Relaxed structures: YCo

In YCo, every Y atom was replaced by Sc, La, Gd or Lu. Each began in the structure of YCo, and the atoms and the lattice relaxed within its symmetry.

ScCo (Cmcm), relaxed in r2SCAN (VASP):
{"group": "Cmcm", "cell": {"a": 3.762, "b": 9.547, "c": 3.653}, "sites": [["Co", "4c", 0, 0.4362, 0.75], ["Sc", "4c", 0, 0.1476, 0.75]]}

ScCo (Cmcm), relaxed in PBEsol (VASP):
{"group": "Cmcm", "cell": {"a": 3.662, "b": 9.512, "c": 3.634}, "sites": [["Co", "4c", 0, 0.4328, 0.75], ["Sc", "4c", 0, 0.1474, 0.75]]}

LaCo (Cmcm), relaxed in r2SCAN (VASP):
{"group": "Cmcm", "cell": {"a": 3.944, "b": 12.057, "c": 3.857}, "sites": [["Co", "4c", 0, 0.4488, 0.75], ["La", "4c", 0, 0.1345, 0.75]]}

LaCo (Cmcm), relaxed in PBEsol (VASP):
{"group": "Cmcm", "cell": {"a": 3.854, "b": 11.448, "c": 3.815}, "sites": [["Co", "4c", 0, 0.4374, 0.75], ["La", "4c", 0, 0.1376, 0.75]]}

LuCo (Cmcm), relaxed in PBEsol (VASP):
{"group": "Cmcm", "cell": {"a": 3.883, "b": 9.795, "c": 3.744}, "sites": [["Co", "4c", 0, 0.4393, 0.75], ["Lu", "4c", 0, 0.1459, 0.75]]}

ScCo (Cmcm), held on the lattice of YCo, spin-polarized, relaxed in r2SCAN (VASP):
{"group": "Cmcm", "cell": {"a": 4.105, "b": 10.146, "c": 3.854}, "sites": [["Co", "4c", 0, 0.4459, 0.75], ["Sc", "4c", 0, 0.1397, 0.75]]}

ScCo (Cmcm), held on the lattice of YCo, spin-polarized, relaxed in PBEsol (VASP):
{"group": "Cmcm", "cell": {"a": 3.979, "b": 10.105, "c": 3.812}, "sites": [["Co", "4c", 0, 0.4466, 0.75], ["Sc", "4c", 0, 0.1398, 0.75]]}
